Relaxed structures: Co5Ni3

In Co5Ni3, one Co atom in 20 (site 1 of 3) was replaced by Mn, Rh or Pt. All runs used one cell of 32 atoms, in which the atoms and the lattice relaxed.

Mn substituting for Co (site 1 of 3) in Co5Ni3 (Cmmm), 1 in 20, spin-polarized, relaxed in r2SCAN:
{"group": "Fmmm", "cell": {"a": 6.868, "b": 14.0, "c": 14.308}, "sites": [["Co", "4b", 0, 0, 0.5], ["Co", "8c", 0, 0.25, 0.25], ["Co", "16j", 0.25, 0.25, 0.1253], ["Co", "16m", 0, 0.1258, 0.375], ["Co", "16m", 0, 0.1267, 0.1271], ["Co", "16n", 0.2447, 0, 0.3728], ["Mn", "4a", 0, 0, 0], ["Ni", "8h", 0, 0.2474, 0], ["Ni", "8i", 0, 0, 0.2484], ["Ni", "16k", 0.25, 0.1243, 0.25], ["Ni", "16o", 0.2463, 0.1278, 0.5]]}

Mn substituting for Co (site 1 of 3) in Co5Ni3 (Cmmm), 1 in 20, spin-polarized, relaxed in PBEsol:
{"group": "Fmmm", "cell": {"a": 6.901, "b": 13.802, "c": 14.051}, "sites": [["Co", "4b", 0, 0, 0.5], ["Co", "8c", 0, 0.25, 0.25], ["Co", "16j", 0.25, 0.25, 0.1254], ["Co", "16m", 0, 0.1254, 0.3752], ["Co", "16m", 0, 0.1257, 0.1264], ["Co", "16n", 0.2477, 0, 0.374], ["Mn", "4a", 0, 0, 0], ["Ni", "8h", 0, 0.2486, 0], ["Ni", "8i", 0, 0, 0.2493], ["Ni", "16k", 0.25, 0.1247, 0.25], ["Ni", "16o", 0.2485, 0.1263, 0.5]]}

Rh substituting for Co (site 1 of 3) in Co5Ni3 (Cmmm), 1 in 20, spin-polarized, relaxed in r2SCAN:
{"group": "Fmmm", "cell": {"a": 6.94, "b": 13.946, "c": 14.257}, "sites": [["Co", "4b", 0, 0, 0.5], ["Co", "8c", 0, 0.25, 0.25], ["Co", "16j", 0.25, 0.25, 0.1262], ["Co", "16m", 0, 0.1256, 0.3744], ["Co", "16m", 0, 0.1276, 0.1265], ["Co", "16n", 0.2426, 0, 0.3743], ["Ni", "8h", 0, 0.2488, 0], ["Ni", "8i", 0, 0, 0.2479], ["Ni", "16k", 0.25, 0.1233, 0.25], ["Ni", "16o", 0.2455, 0.1285, 0.5], ["Rh", "4a", 0, 0, 0]]}

Rh substituting for Co (site 1 of 3) in Co5Ni3 (Cmmm), 1 in 20, spin-polarized, relaxed in PBEsol:
{"group": "Fmmm", "cell": {"a": 6.926, "b": 13.849, "c": 14.054}, "sites": [["Co", "4b", 0, 0, 0.5], ["Co", "8c", 0, 0.25, 0.25], ["Co", "16j", 0.25, 0.25, 0.1258], ["Co", "16m", 0, 0.1254, 0.3746], ["Co", "16m", 0, 0.1272, 0.1267], ["Co", "16n", 0.2441, 0, 0.3739], ["Ni", "8h", 0, 0.2491, 0], ["Ni", "8i", 0, 0, 0.2486], ["Ni", "16k", 0.25, 0.1245, 0.25], ["Ni", "16o", 0.2458, 0.1273, 0.5], ["Rh", "4a", 0, 0, 0]]}

Pt substituting for Co (site 1 of 3) in Co5Ni3 (Cmmm), 1 in 20, spin-polarized, relaxed in r2SCAN:
{"group": "Fmmm", "cell": {"a": 6.95, "b": 13.938, "c": 14.305}, "sites": [["Co", "4b", 0, 0, 0.5], ["Co", "8c", 0, 0.25, 0.25], ["Co", "16j", 0.25, 0.25, 0.1264], ["Co", "16m", 0, 0.1257, 0.3741], ["Co", "16m", 0, 0.1287, 0.1273], ["Co", "16n", 0.2402, 0, 0.3736], ["Ni", "8h", 0, 0.2495, 0], ["Ni", "8i", 0, 0, 0.2476], ["Ni", "16k", 0.25, 0.1232, 0.25], ["Ni", "16o", 0.2452, 0.1288, 0.5], ["Pt", "4a", 0, 0, 0]]}

Pt substituting for Co (site 1 of 3) in Co5Ni3 (Cmmm), 1 in 20, spin-polarized, relaxed in PBEsol:
{"group": "Fmmm", "cell": {"a": 6.932, "b": 13.861, "c": 14.088}, "sites": [["Co", "4b", 0, 0, 0.5], ["Co", "8c", 0, 0.25, 0.25], ["Co", "16j", 0.25, 0.25, 0.126], ["Co", "16m", 0, 0.1254, 0.3744], ["Co", "16m", 0, 0.1282, 0.1275], ["Co", "16n", 0.2421, 0, 0.3732], ["Ni", "8h", 0, 0.2494, 0], ["Ni", "8i", 0, 0, 0.2485], ["Ni", "16k", 0.25, 0.1245, 0.25], ["Ni", "16o", 0.2451, 0.1278, 0.5], ["Pt", "4a", 0, 0, 0]]}
